Crystal record: Pb4Mg3Se2Te5 (R3m)

Pb4Mg3Se2Te5 was built from Hg4Zn3Se2Te5 (R3m; itself made from HgTe by substitution) by replacing Zn by Mg, then replacing Hg by Pb.

How was it computed?
Structure relaxed by r2SCAN in our DFT code. Relaxed separately: the hybrid HSE06 (our DFT code).

Computing times, on virtual CPUs of a shared AMD EPYC server
Method | k-points | One run
r2SCAN (our DFT code) | 6×6×6 | 2 min on 2 CPUs
r2SCAN+SOC (our DFT code) | 6×6×6 | 94 s on 8 CPUs
revPBE0 (our DFT code) | 4×4×4 | 97 s on 8 CPUs
HSE06 (our DFT code) | 4×4×4 | 80 s on 8 CPUs
One run is the wall time to compute the 14-atom cell from scratch, at fixed geometry with those k-points, plus any analysis of its bands, orbitals and charges, which differs between methods. Semilocal runs correct the energies, forces and stresses of revPBE0 (our DFT code) and HSE06 (our DFT code) for a coarse k-mesh, and a single run's time leaves them out.

An atom moved by 0.8 Å as the cell relaxed, so its bonds may not be those that it was built with. A machine-learned potential finds that this structure, once disturbed, distorts and gains at least 83 meV per atom. Spin-orbit coupling is left out of the properties listed below, though the crystal holds Pb and Te. The HSE06 k-mesh is coarse, which can put its gap about 0.1 eV off.

Where are the atoms?
The crystal is trigonal (R3m). Its primitive cell in POSCAR format:
Pb4Mg3Se2Te5
1.0
0.3902 -3.88 -2.2514
0 0 -4.5028
30.1627 4.3396 2.2514
Mg Se Te Pb
3 2 5 4
Direct
0.2803 0.2803 0.841
0.5793 0.5793 0.7378
0.711 0.711 0.1331
0.2513 0.2513 0.7539
0.1061 0.1061 0.3183
0.9571 0.9571 0.8713
0.5475 0.5475 0.6425
0.8258 0.8258 0.4774
0.3875 0.3875 0.1624
0.6794 0.6794 0.0383
0.9952 0.9952 0.9855
0.8633 0.8633 0.5899
0.1412 0.1412 0.4237
0.425 0.425 0.2749

What is known of its stability?
At 0 K, r2SCAN finds a vibration that is very soft or unstable.

What does the calculation predict?
Property | Method and value
Band gap (eV) | r2SCAN gives 0.84, HSE06 gives 1.09
Formation energy (eV/atom) | r2SCAN gives −0.673, HSE06 gives −0.642
Volume per atom (Å³) | r2SCAN gives 38.18, HSE06 gives 38.30
Harmonic-mean electron mass (m_e) | r2SCAN gives 0.662, HSE06 gives 0.633

In r2SCAN the gap is indirect; the valence edge is mainly Te p and Se p. revPBE0 typically makes a semiconductor's gap 0.6 eV too wide. The hybrid revPBE0 in our DFT code disagrees on the band gap, giving 1.79 eV. AK13 in the program VASP disagrees on the harmonic-mean electron mass, giving 0.988 m_e.